Sb2TiAlO6 (Pmm2)

This crystal was modelled from Bi2RuFeO6 (Pmm2; itself made from BiFeO3 by substitution) by replacing Bi by Sb, then replacing Ru by Ti, then replacing Fe by Al.

Method
We optimised the atoms and lattice with plane-wave PBEsol in VASP, keeping the symmetry. We then ran r2SCAN (VASP) on the result. For comparison we relaxed it with the machine-learned potential PET-OMat-S.

Computing times, on virtual CPUs of a shared server
Method | k-points | One run
PBEsol (VASP) | 8×4×6 | 3 min on 2 CPUs
r2SCAN (VASP) | 8×4×6 | 6 min on 4 CPUs
PET-OMat-S | n/a | under 1 s on 1 CPU
One run is the wall time to compute the 10-atom cell from scratch, at fixed geometry with those k-points, plus any analysis of its bands, orbitals and charges, which differs between methods.

A machine-learned potential finds that this structure, once disturbed, distorts and gains at least 40 meV per atom. The density of states is a broadened average over interpolated bands, and can be 20% or more from the value at the Fermi level itself. PBEsol often misses the gap of magnetic compounds like this one. Bulk Sb2TiAlO6 was computed with parallel spins. At its relaxed geometry under PBEsol, one antiparallel start ends about 30 meV per magnetic atom higher, and no other order was tried.

Structure
data_Sb2TiAlO6
_symmetry_space_group_name_H-M 'Pmm2'
_symmetry_Int_Tables_number 25
_cell_length_a 3.677
_cell_length_b 7.351
_cell_length_c 4.481
_cell_angle_alpha 90
_cell_angle_beta 90
_cell_angle_gamma 90
loop_
_atom_site_label
_atom_site_fract_x
_atom_site_fract_y
_atom_site_fract_z
O1 0 0 0.1274
O2 0 0.2596 0.6719
O3 0.5 0 0.6788
O4 0 0.5 0.138
O5 0.5 0.5 0.661
Al1 0 0.5 0.532
Ti1 0 0 0.5203
Sb1 0.5 0.2619 0.9574

Properties
Formation energy (eV/atom): PBEsol gives −2.108
Spin moment per atom (μB): PBEsol gives 0.07, r2SCAN gives 0.08
Volume per atom (Å³): PBEsol gives 12.11, PET-OMat-S gives 12.70
Density of states at E_F (states/eV per atom): PBEsol gives 0.20, r2SCAN gives 0.12

It has no band gap in PBEsol, and the states at the Fermi level are mainly Ti d.

Stability
At 0 K, PET-OMat-S finds it unstable, with imaginary vibration at the zone centre (down to 104i cm⁻¹).